Relaxed structures: Ge4SSe3

In Ge4SSe3, one Ge atom in 16 (site 3 of 4) was replaced by B, Al or In. All runs used one cell of 32 atoms, in which the atoms and the lattice relaxed.

Ge4SSe3 (Pm), relaxed in r2SCAN+rVV10 (VASP):
{"group": "Pm", "cell": {"a": 4.531, "b": 3.75, "c": 10.823, "beta": 90.37}, "sites": [["Ge", "1a", 0.1385, 0, 0.1196], ["Ge", "1a", 0.3813, 0, 0.6246], ["Ge", "1b", 0.6078, 0.5, 0.3685], ["Ge", "1b", 0.8872, 0.5, 0.8813], ["S", "1b", 0.4826, 0.5, 0.151], ["Se", "1a", 0.5106, 0, 0.8566], ["Se", "1a", 0.9861, 0, 0.3482], ["Se", "1b", 0.0059, 0.5, 0.6501]]}

Ge4SSe3 (Pm), relaxed in rev-vdW-DF2 (VASP):
{"group": "Pm", "cell": {"a": 4.396, "b": 3.83, "c": 10.843, "beta": 90.4}, "sites": [["Ge", "1a", 0.1391, 0, 0.1188], ["Ge", "1a", 0.3816, 0, 0.6221], ["Ge", "1b", 0.6049, 0.5, 0.3694], ["Ge", "1b", 0.8892, 0.5, 0.8829], ["S", "1b", 0.4987, 0.5, 0.1482], ["Se", "1a", 0.0015, 0, 0.3522], ["Se", "1a", 0.4957, 0, 0.8586], ["Se", "1b", 0.9894, 0.5, 0.6478]]}

B substituting for Ge (site 3 of 4) in Ge4SSe3 (Pm), 1 in 16, spin-polarized, relaxed in r2SCAN+rVV10 (VASP):
32
Lattice="9.1125 0 -0.0486 4.5563 -7.406 -0.0243 -4.4948 0 -10.7991" pbc="T T T"
Ge 5.142 -5.565 -9.572
Ge 0.546 -5.543 -9.458
Ge 5.102 -1.863 -9.482
Ge 0.586 -1.841 -9.548
Se 2.273 -3.695 -9.253
Se 6.829 -3.711 -9.277
Se -2.259 0 -9.201
Se 2.299 0 -9.232
B -1.27 0 -7.439
Se 4.384 -5.751 -7.086
Se -0.172 -1.655 -7.062
Se 9.141 -5.499 -7.021
Se 4.584 -1.907 -6.997
Ge 2.792 -3.745 -6.754
Ge 7.348 -3.661 -6.779
Ge 2.896 0 -6.712
Ge 1.811 -5.562 -4.001
Ge 6.352 -5.561 -3.998
Ge 1.796 -1.845 -3.974
Ge 6.367 -1.844 -4.025
Se 4.636 -3.703 -3.79
Se 9.193 -3.703 -3.814
Se 4.631 0 -3.774
Se 0.075 0 -3.746
S 11.485 -5.556 -1.689
S 6.927 -5.548 -1.65
S 6.929 -1.85 -1.665
S 2.37 -1.858 -1.626
Ge 3.942 -3.705 -1.315
Ge 8.498 -3.701 -1.339
Ge 3.939 0 -1.296
Ge 8.502 0 -1.325

B substituting for Ge (site 3 of 4) in Ge4SSe3 (Pm), 1 in 16, spin-polarized, relaxed in rev-vdW-DF2 (VASP) (doubtful):
32
Lattice="8.8548 0 -0.055 4.4274 -7.5359 -0.0275 -4.3604 0 -10.8602" pbc="T T T"
Ge 5.008 -5.689 -9.668
Ge 0.581 -1.847 -9.641
Ge 0.465 -5.577 -9.521
Ge 4.892 -1.959 -9.548
Se 6.723 -3.794 -9.336
Se 2.296 -3.742 -9.309
Se -2.16 0 -9.297
Se 2.359 0 -9.3
B -0.967 0 -7.729
Se 4.316 -5.86 -7.079
Se -0.111 -1.675 -7.052
Se 8.97 -5.584 -7.036
Se 4.543 -1.951 -7.009
Ge 7.107 -3.76 -6.772
Ge 2.68 -3.776 -6.744
Ge 2.833 0 -6.705
Ge 6.174 -5.664 -4.03
Ge 1.778 -5.647 -4.008
Ge 1.746 -1.872 -4.002
Ge 6.206 -1.889 -4.035
Se 4.424 -3.773 -3.851
Se 8.852 -3.762 -3.878
Se 4.43 0 -3.858
Se -0.028 0 -3.806
S 6.654 -5.652 -1.635
S 11.074 -5.653 -1.649
S 2.227 -1.884 -1.607
S 6.646 -1.883 -1.621
Ge 3.824 -3.773 -1.31
Ge 8.251 -3.763 -1.337
Ge 3.835 0 -1.335
Ge 8.268 0 -1.322

Al substituting for Ge (site 3 of 4) in Ge4SSe3 (Pm), 1 in 16, spin-polarized, relaxed in r2SCAN+rVV10 (VASP):
32
Lattice="9.034 0 -0.0154 4.517 -7.5034 -0.0077 -4.4987 0 -10.8059" pbc="T T T"
Ge 0.508 -5.604 -9.531
Ge 5.034 -5.63 -9.513
Ge 0.517 -1.873 -9.506
Ge 5.025 -1.899 -9.539
Se 6.744 -3.764 -9.257
Se -2.328 0 -9.276
Se 2.227 -3.739 -9.249
Se 2.223 0 -9.237
Se 4.454 -5.628 -6.999
Se 9.052 -5.635 -7.032
Se -0.063 -1.875 -6.991
Se 4.535 -1.868 -7.024
Al -1.646 0 -6.904
Ge 7.311 -3.779 -6.741
Ge 2.794 -3.724 -6.733
Ge 2.827 0 -6.73
Ge 1.789 -5.65 -4.023
Ge 6.304 -5.623 -3.989
Ge 1.787 -1.88 -3.981
Ge 6.306 -1.853 -4.03
Se 9.108 -3.759 -3.79
Se 4.591 -3.745 -3.782
Se 0.078 0 -3.762
Se 4.576 0 -3.78
S 11.375 -5.635 -1.671
S 6.858 -1.868 -1.663
S 6.855 -5.623 -1.637
S 2.338 -1.88 -1.63
Ge 3.896 -3.758 -1.312
Ge 8.413 -3.746 -1.32
Ge 3.9 0 -1.304
Ge 8.412 0 -1.311

Al substituting for Ge (site 3 of 4) in Ge4SSe3 (Pm), 1 in 16, spin-polarized, relaxed in rev-vdW-DF2 (VASP) (doubtful):
32
Lattice="8.6268 0 -0.0245 4.3134 -7.6476 -0.0123 -4.2852 0 -10.9532" pbc="T T T"
Ge 0.472 -5.699 -9.662
Ge 4.785 -1.949 -9.675
Ge 4.779 -5.763 -9.593
Ge 0.465 -1.884 -9.581
Se -2.123 0 -9.63
Se 6.535 -3.876 -9.398
Se 2.222 -3.771 -9.386
Se 2.239 0 -9.312
Al -1.84 0 -7.176
Se 8.928 -5.808 -7.078
Se 4.614 -1.84 -7.066
Se 4.224 -5.811 -7.042
Se -0.089 -1.836 -7.029
Ge 7.009 -3.871 -6.835
Ge 2.696 -3.776 -6.822
Ge 2.804 0 -6.736
Ge 6.038 -5.74 -4.06
Ge 6.07 -1.902 -4.058
Ge 1.757 -5.746 -4.046
Ge 1.725 -1.908 -4.048
Se 4.299 -3.816 -3.893
Se 8.612 -3.831 -3.906
Se -0.031 0 -3.855
Se 4.295 0 -3.896
S 6.455 -5.725 -1.658
S 10.767 -5.742 -1.658
S 2.141 -1.923 -1.645
S 6.454 -1.906 -1.646
Ge 3.73 -3.824 -1.355
Ge 8.043 -3.823 -1.367
Ge 8.046 0 -1.354
Ge 3.73 0 -1.35

In substituting for Ge (site 3 of 4) in Ge4SSe3 (Pm), 1 in 16, relaxed in r2SCAN+rVV10 (VASP):
32
Lattice="9.0418 0 0.0094 4.5209 -7.4983 0.0047 -4.5327 0 -10.8245" pbc="T T T"
Ge 0.531 -5.632 -9.598
Ge 5.052 -1.866 -9.593
Ge 4.99 -5.615 -9.469
Ge 0.469 -1.884 -9.473
Se 6.744 -3.759 -9.289
Se 2.223 -3.74 -9.294
Se -2.318 0 -9.326
Se 2.179 0 -9.263
Se 9.03 -5.661 -7.059
Se 4.51 -1.838 -7.064
Se 4.534 -5.537 -6.975
Se 0.013 -1.962 -6.98
Ge 7.332 -3.778 -6.772
Ge 2.811 -3.72 -6.776
Ge 2.785 0 -6.766
In -1.856 0 -6.51
Ge 10.768 -5.664 -4.011
Ge 6.34 -5.606 -3.985
Ge 1.819 -1.893 -3.99
Ge 6.247 -1.835 -4.016
Se 9.105 -3.755 -3.787
Se 4.584 -3.744 -3.792
Se 0.131 0 -3.763
Se 4.524 0 -3.719
S 11.386 -5.641 -1.676
S 6.865 -1.858 -1.68
S 6.83 -5.598 -1.621
S 2.309 -1.9 -1.625
Ge 3.889 -3.756 -1.301
Ge 8.41 -3.742 -1.297
Ge 8.419 0 -1.3
Ge 3.825 0 -1.201

In substituting for Ge (site 3 of 4) in Ge4SSe3 (Pm), 1 in 16, relaxed in rev-vdW-DF2 (VASP):
32
Lattice="8.7622 0 -0.0132 4.3811 -7.6646 -0.0066 -4.3655 0 -10.91" pbc="T T T"
Ge 0.527 -5.756 -9.687
Ge 4.908 -1.909 -9.694
Ge 4.853 -5.745 -9.566
Ge 0.472 -1.92 -9.56
Se -2.143 0 -9.478
Se 2.249 -3.824 -9.403
Se 6.63 -3.841 -9.409
Se 2.216 0 -9.359
Se 8.856 -5.781 -7.115
Se 4.475 -1.883 -7.109
Se 4.501 -5.657 -7.027
Se 0.12 -2.007 -7.02
Ge 7.121 -3.862 -6.838
Ge 2.739 -3.803 -6.832
Ge 2.725 0 -6.8
In -1.769 0 -6.628
Ge 1.7 -5.767 -4.04
Ge 6.152 -5.739 -4.026
Ge 1.771 -1.926 -4.019
Ge 6.081 -1.897 -4.047
Se 4.368 -3.834 -3.871
Se 8.749 -3.831 -3.878
Se 0.044 0 -3.829
Se 4.324 0 -3.832
S 10.946 -5.763 -1.662
S 6.565 -1.902 -1.655
S 6.552 -5.723 -1.626
S 2.171 -1.941 -1.62
Ge 3.767 -3.848 -1.325
Ge 8.148 -3.816 -1.332
Ge 3.716 0 -1.251
Ge 8.147 0 -1.325
